Crystal record: Mg3Ni2Pd4Sb3 (Imm2)

Mg3Ni2Pd4Sb3 was derived from MgPd2Sb (Fm-3m) by replacing 33.3% of the Pd by Ni in an ordered pattern.

The geometry is from r2SCAN (our DFT code, 500 eV cutoff) under symmetry constraints. Values from PBEsol (our DFT code), the machine-learned potential MACE-MPA-0 and GAM (VASP) follow a separate relaxation.

Computing times, on virtual CPUs of a shared AMD EPYC server
Method | k-points | One run
r2SCAN (our DFT code) | 7×7×7 | 3.1 min on 1 CPU
PBEsol (our DFT code) | 7×7×7 | 3.2 min on 1 CPU
GAM (VASP) | 7×7×7 | not given
r2SCAN (our DFT code, second run) | 7×7×7 | 2.2 min on 1 CPU
MACE-MPA-0 | n/a | under 1 s on 1 CPU
One run is the wall time to compute the 12-atom cell from scratch, at fixed geometry with those k-points, plus any analysis of its bands, orbitals and charges, which differs between methods.

The properties listed below are for a state with no moment on Ni. GAM is a nonseparable gradient functional of the Minnesota family, made for molecules, including those with transition metals. The density of states is a broadened average over interpolated bands, and can be 20% or more from the value at the Fermi level itself.

Property | Method and value
Formation energy (eV/atom) | r2SCAN gives −0.439, PBEsol gives −0.468, MACE-MPA-0 gives −0.467, GAM gives −0.449
Volume per atom (Å³) | r2SCAN gives 16.25, PBEsol gives 16.02, MACE-MPA-0 gives 16.56, GAM gives 16.67
Bulk modulus (GPa) | PBEsol gives 121, MACE-MPA-0 gives 106
Density of states within 0.4 eV of E_F (states/eV per atom) | r2SCAN gives 0.37, PBEsol gives 0.39, GAM gives 0.39
Shear modulus (GPa) | PBEsol gives 30, MACE-MPA-0 gives 27
Debye temperature from elasticity (K) | PBEsol gives 252, MACE-MPA-0 gives 240

It has no band gap in r2SCAN.

At 0 K, r2SCAN finds no imaginary vibration at the zone centre. Its r2SCAN energy of mixing from MgPd2Sb and MgNi2Sb in the Fm-3m structure is +25 meV/atom.

Orthorhombic, Imm2 (No. 44), with a = 4.508 Å, b = 13.488 Å, c = 6.413 Å
Mg 2a (0, 0, 0.003), 4d (0, 0.3342, 0.999)
Pd 2b (1/2, 0, 0.240), 4d (0, 0.1625, 0.759), 2b (0, 1/2, 0.257)
Ni 4d (0, 0.1667, 0.242)
Sb 2a (0, 0, 0.484), 4d (0, 0.3257, 0.508)